Computed properties of Sn2Cd4Se3Te3 (P3m1)

This crystal was modelled from Mg2Cd4Se3Te3 (P3m1; itself made from CdSe by substitution) by replacing Mg by Sn.

VASP relaxed the cell in PBEsol, with PBE PAW potentials (Se, Cd, Sn_d, Te), a 450 eV cutoff, Gaussian smearing of 0.02 eV. That geometry also served for the hybrid HSE06@PBE (GPAW). A copy was also relaxed with the machine-learned potential PET-OMAD-S.

Computing times, on virtual CPUs of a shared server
Method | k-points | One run
PBEsol (VASP) | 7×7×1 | not given
HSE06@PBE (GPAW) | 4×4×1 | 2.7 min on 4 CPUs
PET-OMAD-S | n/a | under 1 s on 1 CPU
One run is the wall time to compute the 12-atom cell from scratch, at fixed geometry with those k-points, plus any analysis of its bands, orbitals and charges, which differs between methods.

A machine-learned potential finds that this structure, once disturbed, distorts and gains at least 36 meV per atom. Spin-orbit coupling is left out of the properties listed below, though the crystal holds Te.

The crystal is trigonal (P3m1). Its primitive cell in POSCAR format:
Sn2Cd4Se3Te3
1.0
4.4455 0 0
-2.2227 -3.8499 0
0 0 -23.7612
Sn Se Cd Te
2 3 4 3
Direct
0.6667 0.3333 0.6732
0.6667 0.3333 0.3256
0.3333 0.6667 0.7246
0.6667 0.3333 0.5439
0.3333 0.6667 0.0301
0.3333 0.6667 0.8373
0.3333 0.6667 0.5121
0.3333 0.6667 0.1425
0.6667 0.3333 0.0003
0.6667 0.3333 0.8797
0.3333 0.6667 0.3916
0.6667 0.3333 0.1872

Method | Band gap (eV) | Formation energy (eV/atom) | Volume per atom (Å³) | Harmonic-mean hole mass (m_e)
PBEsol | 0.33 | −0.297 | 33.89 | 0.32
HSE06@PBE | 1.00 | n/a | n/a | n/a
PET-OMAD-S | n/a | −0.308 | 33.85 | n/a

In PBEsol the gap is direct; the valence edge is mainly Te p.

At 0 K, PET-OMAD-S finds a vibration that is very soft or unstable.